Relaxed structures: HfTiC2

In HfTiC2, every Ti atom was replaced by Al, Cr, Zr or Mo. Each began in the structure of HfTiC2, and the atoms and the lattice relaxed within its symmetry.

HfMoC2 (P4/mmm), unstable to distortion according to a learned potential, relaxed in PBE (VASP):
{"group": "P4/mmm", "cell": {"a": 3.19, "c": 4.468}, "sites": [["C", "1b", 0, 0, 0.5], ["C", "1c", 0.5, 0.5, 0], ["Hf", "1a", 0, 0, 0], ["Mo", "1d", 0.5, 0.5, 0.5]]}

HfMoC2 (P4/mmm), held on the lattice of HfTiC2, relaxed in PBEsol (Quantum ESPRESSO):
{"group": "P4/mmm", "cell": {"a": 3.166, "c": 4.461}, "sites": [["C", "1b", 0, 0, 0.5], ["C", "1c", 0.5, 0.5, 0], ["Hf", "1a", 0, 0, 0], ["Mo", "1d", 0.5, 0.5, 0.5]]}

HfMoC2 (P4/mmm), held on the lattice of HfTiC2, relaxed in PBE (VASP):
{"group": "P4/mmm", "cell": {"a": 3.193, "c": 4.5}, "sites": [["C", "1b", 0, 0, 0.5], ["C", "1c", 0.5, 0.5, 0], ["Hf", "1a", 0, 0, 0], ["Mo", "1d", 0.5, 0.5, 0.5]]}
